Pb3MgZnTe5 (R3m)

Pb3MgZnTe5 was built from Pb3CdSnTe5 (R3m; itself made from Pb4SnTe5 by substitution) by replacing Cd by Mg, then replacing Sn by Zn.

r2SCAN: meta-GGA DFT, gave the structure
HSE06: hybrid DFT, relaxed for itself
PBEsol: plane-wave DFT, relaxed for itself

Computing times, on virtual CPUs of a shared AMD EPYC server
Method | k-points | One run
r2SCAN | 8×8×8 | 2.6 min on 2 CPUs
PBEsol | 8×8×8 | 3.1 min on 1 CPU
HSE06 | 8×8×8 | 2.4 min on 16 CPUs
One run is the wall time to compute the 10-atom cell from scratch, at fixed geometry with those k-points, plus any analysis of its bands, orbitals and charges, which differs between methods.

A machine-learned potential finds that this structure, once disturbed, distorts and gains at least 19 meV per atom. Spin-orbit coupling is left out of the properties listed below, though the crystal holds Pb and Te.

Property | Method and value
Band gap (eV) | r2SCAN gives 0.00, HSE06 gives 0.13, PBEsol gives 0.00
Formation energy (eV/atom) | r2SCAN gives −0.517, HSE06 gives −0.502, PBEsol gives −0.393
Volume per atom (Å³) | r2SCAN gives 30.74, HSE06 gives 30.55, PBEsol gives 29.58
Highest TO phonon at Γ (cm⁻¹) | r2SCAN gives 210, PBEsol gives 209

It has no band gap in r2SCAN.

At 0 K, r2SCAN finds no imaginary vibration at the zone centre, though the machine-learned potential PET-OMat-S finds it unstable against strain.

{"space_group": "R3m (No. 160, hexagonal axes)", "abc_angstrom": [4.406, 4.406, 54.866], "angles": [90, 90, 120], "sites": [["Mg", "3a", 0, 0, 0.7985], ["Zn", "3a", 0, 0, 0.0012], ["Te", "3a", 0, 0, 0.3069], ["Te", "3a", 0, 0, 0.4944], ["Te", "3a", 0, 0, 0.9008], ["Te", "3a", 0, 0, 0.6953], ["Te", "3a", 0, 0, 0.1023], ["Pb", "3a", 0, 0, 0.3988], ["Pb", "3a", 0, 0, 0.1983], ["Pb", "3a", 0, 0, 0.6035]]}

Mg has 6 Te at 3.01 to 3.02 Å; Zn has 6 Te at 2.95 to 2.96 Å.